Relaxed structures: C6H4F8N2O6

Hydrostatic pressure was applied to C6H4F8N2O6. The atoms and the lattice relaxed at each pressure.

C6H4F8N2O6 (P-1), relaxed in HSE06+D3 (VASP):
{"group": "P-1", "cell": {"a": 5.021, "b": 6.336, "c": 9.018, "alpha": 86.41, "beta": 84.56, "gamma": 79.8}, "sites": [["C", "2i", 0.0009, 0.2848, 0.3435], ["C", "2i", 0.1083, 0.4183, 0.4565], ["C", "2i", 0.2366, 0.1418, 0.261], ["F", "2i", 0.1452, 0.5825, 0.7533], ["F", "2i", 0.1704, 0.8346, 0.5791], ["F", "2i", 0.2382, 0.2784, 0.5559], ["F", "2i", 0.2912, 0.5263, 0.3799], ["H", "2i", 0.3424, 0.2406, 0.1803], ["H", "2i", 0.376, 0.0578, 0.3392], ["N", "2i", 0.307, 0.8365, 0.1178], ["O", "2i", 0.1161, 0.9936, 0.1885], ["O", "2i", 0.2056, 0.7124, 0.0562], ["O", "2i", 0.4562, 0.1566, 0.8733]]}

C6H4F8N2O6 (P-1), relaxed in rVV10 (our DFT code):
{"group": "P-1", "cell": {"a": 4.939, "b": 6.334, "c": 8.859, "alpha": 86.27, "beta": 86.9, "gamma": 79.79}, "sites": [["C", "2i", 0.0139, 0.7179, 0.6578], ["C", "2i", 0.1064, 0.4163, 0.4566], ["C", "2i", 0.2178, 0.138, 0.2561], ["F", "2i", 0.1743, 0.5818, 0.7569], ["F", "2i", 0.1848, 0.8385, 0.576], ["F", "2i", 0.2459, 0.274, 0.5605], ["F", "2i", 0.2918, 0.5238, 0.3767], ["H", "2i", 0.315, 0.2384, 0.1712], ["H", "2i", 0.3707, 0.0548, 0.3349], ["N", "2i", 0.2941, 0.8165, 0.1142], ["O", "2i", 0.0867, 0.9866, 0.1855], ["O", "2i", 0.1858, 0.6854, 0.0587], ["O", "2i", 0.4652, 0.1678, 0.8785]]}

C6H4F8N2O6 (P-1), at 0.5 GPa, relaxed in HSE06+D3 (VASP):
{"group": "P-1", "cell": {"a": 4.943, "b": 6.255, "c": 8.907, "alpha": 86.36, "beta": 84.82, "gamma": 79.53}, "sites": [["C", "2i", 0.0004, 0.7175, 0.658], ["C", "2i", 0.1097, 0.4171, 0.4562], ["C", "2i", 0.2382, 0.1372, 0.2585], ["F", "2i", 0.1498, 0.5822, 0.7558], ["F", "2i", 0.1742, 0.8375, 0.5795], ["F", "2i", 0.2428, 0.2751, 0.5569], ["F", "2i", 0.2944, 0.5261, 0.3784], ["H", "2i", 0.343, 0.2372, 0.1761], ["H", "2i", 0.3818, 0.0526, 0.3374], ["N", "2i", 0.3095, 0.8271, 0.115], ["O", "2i", 0.1154, 0.9864, 0.1864], ["O", "2i", 0.2068, 0.6997, 0.0544], ["O", "2i", 0.45, 0.1645, 0.8774]]}

C6H4F8N2O6 (P-1), at 0.5 GPa, relaxed in rVV10 (our DFT code):
{"group": "P-1", "cell": {"a": 4.883, "b": 6.269, "c": 8.802, "alpha": 85.21, "beta": 85.45, "gamma": 79.59}, "sites": [["C", "2i", 0.0049, 0.7178, 0.6585], ["C", "2i", 0.1101, 0.4159, 0.4569], ["C", "2i", 0.2336, 0.1347, 0.2577], ["F", "2i", 0.1581, 0.5781, 0.7607], ["F", "2i", 0.1857, 0.8378, 0.5767], ["F", "2i", 0.2457, 0.2708, 0.5628], ["F", "2i", 0.3015, 0.5253, 0.3764], ["H", "2i", 0.3404, 0.2357, 0.1731], ["H", "2i", 0.3808, 0.0475, 0.339], ["N", "2i", 0.3153, 0.8165, 0.1119], ["O", "2i", 0.103, 0.9852, 0.1853], ["O", "2i", 0.2088, 0.6873, 0.0534], ["O", "2i", 0.4413, 0.1691, 0.8797]]}

C6H4F8N2O6 (P-1), at 0.5 GPa, relaxed in r2SCAN+D3(BJ) (our DFT code):
{"group": "P-1", "cell": {"a": 4.898, "b": 6.238, "c": 8.799, "alpha": 85.53, "beta": 84.65, "gamma": 79.48}, "sites": [["C", "2i", 0.002, 0.7177, 0.6575], ["C", "2i", 0.1106, 0.4162, 0.4568], ["C", "2i", 0.2376, 0.1349, 0.259], ["F", "2i", 0.1509, 0.5809, 0.7577], ["F", "2i", 0.179, 0.8368, 0.5766], ["F", "2i", 0.2422, 0.2733, 0.5604], ["F", "2i", 0.2988, 0.5245, 0.377], ["H", "2i", 0.3455, 0.235, 0.175], ["H", "2i", 0.381, 0.0481, 0.3396], ["N", "2i", 0.314, 0.8225, 0.1137], ["O", "2i", 0.1108, 0.986, 0.1867], ["O", "2i", 0.2101, 0.6956, 0.054], ["O", "2i", 0.4451, 0.1667, 0.8784]]}

C6H4F8N2O6 (P-1), at 1 GPa, relaxed in HSE06+D3 (VASP):
{"group": "P-1", "cell": {"a": 4.885, "b": 6.208, "c": 8.81, "alpha": 86.01, "beta": 85.28, "gamma": 79.83}, "sites": [["C", "2i", 0.0032, 0.717, 0.6595], ["C", "2i", 0.1099, 0.4172, 0.456], ["C", "2i", 0.2368, 0.1393, 0.2559], ["F", "2i", 0.1563, 0.5803, 0.758], ["F", "2i", 0.1771, 0.8398, 0.5802], ["F", "2i", 0.2446, 0.2733, 0.5581], ["F", "2i", 0.2965, 0.5279, 0.3779], ["H", "2i", 0.3392, 0.2418, 0.1719], ["H", "2i", 0.3848, 0.0554, 0.3354], ["N", "2i", 0.3097, 0.8255, 0.1148], ["O", "2i", 0.1131, 0.9856, 0.1843], ["O", "2i", 0.207, 0.695, 0.0547], ["O", "2i", 0.4476, 0.164, 0.8769]]}

C6H4F8N2O6 (P-1), at 1 GPa, relaxed in rVV10 (our DFT code):
{"group": "P-1", "cell": {"a": 4.834, "b": 6.227, "c": 8.722, "alpha": 84.9, "beta": 85.79, "gamma": 79.78}, "sites": [["C", "2i", 0.0073, 0.7174, 0.6597], ["C", "2i", 0.1104, 0.4158, 0.4568], ["C", "2i", 0.2323, 0.1363, 0.2553], ["F", "2i", 0.1639, 0.5762, 0.7623], ["F", "2i", 0.1883, 0.8398, 0.5771], ["F", "2i", 0.2471, 0.2689, 0.564], ["F", "2i", 0.3035, 0.5264, 0.376], ["H", "2i", 0.3367, 0.2396, 0.1691], ["H", "2i", 0.3836, 0.0495, 0.3368], ["N", "2i", 0.3147, 0.8147, 0.1116], ["O", "2i", 0.1005, 0.9845, 0.1834], ["O", "2i", 0.2078, 0.683, 0.0539], ["O", "2i", 0.4399, 0.1694, 0.8797]]}

C6H4F8N2O6 (P-1), at 1 GPa, relaxed in r2SCAN+D3(BJ) (our DFT code):
{"group": "P-1", "cell": {"a": 4.838, "b": 6.199, "c": 8.7, "alpha": 85.17, "beta": 85.18, "gamma": 79.79}, "sites": [["C", "2i", 0.0054, 0.717, 0.659], ["C", "2i", 0.1107, 0.4163, 0.4567], ["C", "2i", 0.2352, 0.1373, 0.2563], ["F", "2i", 0.1585, 0.5787, 0.7598], ["F", "2i", 0.1826, 0.8387, 0.577], ["F", "2i", 0.2439, 0.2715, 0.5619], ["F", "2i", 0.3009, 0.526, 0.3765], ["H", "2i", 0.3406, 0.2397, 0.1706], ["H", "2i", 0.3832, 0.0511, 0.3374], ["N", "2i", 0.3123, 0.8214, 0.1134], ["O", "2i", 0.1068, 0.9859, 0.1845], ["O", "2i", 0.2078, 0.692, 0.0542], ["O", "2i", 0.4445, 0.166, 0.8777]]}

C6H4F8N2O6 (P-1), at 2 GPa, relaxed in HSE06+D3 (VASP):
{"group": "P-1", "cell": {"a": 4.804, "b": 6.147, "c": 8.667, "alpha": 85.27, "beta": 85.29, "gamma": 79.94}, "sites": [["C", "2i", 0.0043, 0.7171, 0.6609], ["C", "2i", 0.1111, 0.4163, 0.4563], ["C", "2i", 0.239, 0.1386, 0.2545], ["F", "2i", 0.1583, 0.5777, 0.7617], ["F", "2i", 0.1824, 0.841, 0.5799], ["F", "2i", 0.2449, 0.2697, 0.5615], ["F", "2i", 0.3028, 0.5276, 0.3771], ["H", "2i", 0.3431, 0.2429, 0.1685], ["H", "2i", 0.3893, 0.054, 0.3358], ["N", "2i", 0.3138, 0.8226, 0.1139], ["O", "2i", 0.1136, 0.9832, 0.1828], ["O", "2i", 0.2109, 0.6899, 0.0538], ["O", "2i", 0.4398, 0.1652, 0.8777]]}

C6H4F8N2O6 (P-1), at 2 GPa, relaxed in r2SCAN+D3(BJ) (our DFT code):
{"group": "P-1", "cell": {"a": 4.764, "b": 6.147, "c": 8.555, "alpha": 84.19, "beta": 84.97, "gamma": 79.91}, "sites": [["C", "2i", 0.0045, 0.7162, 0.6604], ["C", "2i", 0.1124, 0.416, 0.457], ["C", "2i", 0.2402, 0.1386, 0.2545], ["F", "2i", 0.1584, 0.5755, 0.7638], ["F", "2i", 0.1856, 0.84, 0.5766], ["F", "2i", 0.2439, 0.2684, 0.5657], ["F", "2i", 0.3079, 0.5269, 0.3759], ["H", "2i", 0.3457, 0.2435, 0.166], ["H", "2i", 0.3913, 0.0522, 0.3372], ["N", "2i", 0.3201, 0.8212, 0.1128], ["O", "2i", 0.1109, 0.9852, 0.1833], ["O", "2i", 0.216, 0.6899, 0.0534], ["O", "2i", 0.4335, 0.1651, 0.878]]}
